Relaxed structures: In4P2AsSb

In In4P2AsSb, one Sb atom in 4 was replaced by Si, Se or Te. All runs used one cell of 32 atoms, in which the atoms and the lattice relaxed.

In4P2AsSb (P-4m2), relaxed in r2SCAN+D4:
{"group": "P-4m2", "cell": {"a": 4.313, "c": 12.181}, "sites": [["As", "1c", 0.5, 0.5, 0.5], ["In", "2g", 0, 0.5, 0.1425], ["In", "2g", 0, 0.5, 0.624], ["P", "2e", 0, 0, 0.2594], ["Sb", "1b", 0.5, 0.5, 0]]}

Si substituting for Sb in In4P2AsSb (P-4m2), 1 in 4, spin-polarized, relaxed in r2SCAN:
{"group": "I-4m2", "cell": {"a": 8.565, "c": 24.573}, "sites": [["As", "2c", 0, 0.5, 0.25], ["As", "2d", 0, 0.5, 0.75], ["As", "4e", 0, 0, 0.2514], ["In", "8i", 0, 0.2326, 0.9323], ["In", "8i", 0, 0.2491, 0.1882], ["In", "8i", 0, 0.2517, 0.4284], ["In", "8i", 0, 0.2522, 0.6867], ["P", "16j", 0.2471, 0.2485, 0.8714], ["Sb", "2b", 0, 0, 0.5], ["Sb", "4f", 0, 0.5, 0.5009], ["Si", "2a", 0, 0, 0]]}

Si substituting for Sb in In4P2AsSb (P-4m2), 1 in 4, spin-polarized, relaxed in PBEsol:
{"group": "I-4m2", "cell": {"a": 8.524, "c": 24.457}, "sites": [["As", "2c", 0, 0.5, 0.25], ["As", "2d", 0, 0.5, 0.75], ["As", "4e", 0, 0, 0.2514], ["In", "8i", 0, 0.2324, 0.9323], ["In", "8i", 0, 0.2491, 0.188], ["In", "8i", 0, 0.2519, 0.4285], ["In", "8i", 0, 0.2521, 0.6865], ["P", "16j", 0.247, 0.2485, 0.8716], ["Sb", "2b", 0, 0, 0.5], ["Sb", "4f", 0, 0.5, 0.5011], ["Si", "2a", 0, 0, 0]]}

Si substituting for Sb in In4P2AsSb (P-4m2), 1 in 4, spin-polarized, relaxed in r2SCAN+D4:
{"group": "I-4m2", "cell": {"a": 8.534, "c": 24.491}, "sites": [["As", "2c", 0, 0.5, 0.25], ["As", "2d", 0, 0.5, 0.75], ["As", "4e", 0, 0, 0.2515], ["In", "8i", 0, 0.2325, 0.9323], ["In", "8i", 0, 0.2491, 0.1882], ["In", "8i", 0, 0.2518, 0.4284], ["In", "8i", 0, 0.2522, 0.6867], ["P", "16j", 0.247, 0.2485, 0.8714], ["Sb", "2b", 0, 0, 0.5], ["Sb", "4f", 0, 0.5, 0.501], ["Si", "2a", 0, 0, 0]]}

Se substituting for Sb in In4P2AsSb (P-4m2), 1 in 4, relaxed in r2SCAN:
{"group": "I-4m2", "cell": {"a": 8.638, "c": 24.511}, "sites": [["As", "2c", 0, 0.5, 0.25], ["As", "2d", 0, 0.5, 0.75], ["As", "4e", 0, 0, 0.2515], ["In", "8i", 0, 0.2472, 0.9291], ["In", "8i", 0, 0.2487, 0.1887], ["In", "8i", 0, 0.2492, 0.4285], ["In", "8i", 0, 0.252, 0.6869], ["P", "16j", 0.2474, 0.2492, 0.129], ["Sb", "2b", 0, 0, 0.5], ["Sb", "4f", 0, 0.5, 0.0006], ["Se", "2a", 0, 0, 0]]}

Se substituting for Sb in In4P2AsSb (P-4m2), 1 in 4, relaxed in PBEsol:
{"group": "I-4m2", "cell": {"a": 8.599, "c": 24.367}, "sites": [["As", "2c", 0, 0.5, 0.25], ["As", "2d", 0, 0.5, 0.75], ["As", "4e", 0, 0, 0.2521], ["In", "8i", 0, 0.2476, 0.9294], ["In", "8i", 0, 0.2482, 0.1889], ["In", "8i", 0, 0.249, 0.4283], ["In", "8i", 0, 0.2528, 0.6865], ["P", "16j", 0.247, 0.2488, 0.129], ["Sb", "2b", 0, 0, 0.5], ["Sb", "4f", 0, 0.5, 0.0009], ["Se", "2a", 0, 0, 0]]}

Se substituting for Sb in In4P2AsSb (P-4m2), 1 in 4, relaxed in r2SCAN+D4:
{"group": "I-4m2", "cell": {"a": 8.607, "c": 24.428}, "sites": [["As", "2c", 0, 0.5, 0.25], ["As", "2d", 0, 0.5, 0.75], ["As", "4e", 0, 0, 0.2515], ["In", "8i", 0, 0.2469, 0.9291], ["In", "8i", 0, 0.2487, 0.1887], ["In", "8i", 0, 0.2493, 0.4285], ["In", "8i", 0, 0.2519, 0.6869], ["P", "16j", 0.2474, 0.2492, 0.129], ["Sb", "2b", 0, 0, 0.5], ["Sb", "4f", 0, 0.5, 0.0004], ["Se", "2a", 0, 0, 0]]}

Se substituting for Sb in In4P2AsSb (P-4m2), 1 in 4, relaxed in HSE06:
{"group": "I-4m2", "cell": {"a": 8.624, "c": 24.54}, "sites": [["As", "2c", 0, 0.5, 0.25], ["As", "2d", 0, 0.5, 0.75], ["As", "4e", 0, 0, 0.2517], ["In", "8i", 0, 0.2479, 0.9292], ["In", "8i", 0, 0.2486, 0.1887], ["In", "8i", 0, 0.2489, 0.4286], ["In", "8i", 0, 0.2522, 0.6867], ["P", "16j", 0.2474, 0.2491, 0.1289], ["Sb", "2b", 0, 0, 0.5], ["Sb", "4f", 0, 0.5, 0.0007], ["Se", "2a", 0, 0, 0]]}

Te substituting for Sb in In4P2AsSb (P-4m2), 1 in 4, relaxed in r2SCAN:
{"group": "I-4m2", "cell": {"a": 8.682, "c": 24.58}, "sites": [["As", "2c", 0, 0.5, 0.25], ["As", "2d", 0, 0.5, 0.75], ["As", "4e", 0, 0, 0.2504], ["In", "8i", 0, 0.2481, 0.4285], ["In", "8i", 0, 0.2496, 0.1886], ["In", "8i", 0, 0.2503, 0.6881], ["In", "8i", 0, 0.259, 0.9258], ["P", "16j", 0.2488, 0.2511, 0.37], ["Sb", "2b", 0, 0, 0.5], ["Sb", "4f", 0, 0.5, 0.001], ["Te", "2a", 0, 0, 0]]}

Te substituting for Sb in In4P2AsSb (P-4m2), 1 in 4, relaxed in PBEsol:
{"group": "I-4m2", "cell": {"a": 8.639, "c": 24.444}, "sites": [["As", "2c", 0, 0.5, 0.25], ["As", "2d", 0, 0.5, 0.75], ["As", "4e", 0, 0, 0.2507], ["In", "8i", 0, 0.2479, 0.4284], ["In", "8i", 0, 0.2494, 0.1886], ["In", "8i", 0, 0.2506, 0.6878], ["In", "8i", 0, 0.2589, 0.926], ["P", "16j", 0.2487, 0.2511, 0.1299], ["Sb", "2b", 0, 0, 0.5], ["Sb", "4f", 0, 0.5, 0.0012], ["Te", "2a", 0, 0, 0]]}

Te substituting for Sb in In4P2AsSb (P-4m2), 1 in 4, relaxed in r2SCAN+D4:
{"group": "I-4m2", "cell": {"a": 8.652, "c": 24.488}, "sites": [["As", "2c", 0, 0.5, 0.25], ["As", "2d", 0, 0.5, 0.75], ["As", "4e", 0, 0, 0.2505], ["In", "8i", 0, 0.2481, 0.4284], ["In", "8i", 0, 0.2496, 0.1886], ["In", "8i", 0, 0.2503, 0.688], ["In", "8i", 0, 0.2589, 0.9258], ["P", "16j", 0.2488, 0.2512, 0.37], ["Sb", "2b", 0, 0, 0.5], ["Sb", "4f", 0, 0.5, 0.0011], ["Te", "2a", 0, 0, 0]]}

Te substituting for Sb in In4P2AsSb (P-4m2), 1 in 4, relaxed in HSE06:
{"group": "I-4m2", "cell": {"a": 8.67, "c": 24.598}, "sites": [["As", "2c", 0, 0.5, 0.25], ["As", "2d", 0, 0.5, 0.75], ["As", "4e", 0, 0, 0.2504], ["In", "8i", 0, 0.2481, 0.4286], ["In", "8i", 0, 0.2496, 0.1885], ["In", "8i", 0, 0.2503, 0.688], ["In", "8i", 0, 0.2589, 0.926], ["P", "16j", 0.2488, 0.251, 0.3702], ["Sb", "2b", 0, 0, 0.5], ["Sb", "4f", 0, 0.5, 0.001], ["Te", "2a", 0, 0, 0]]}
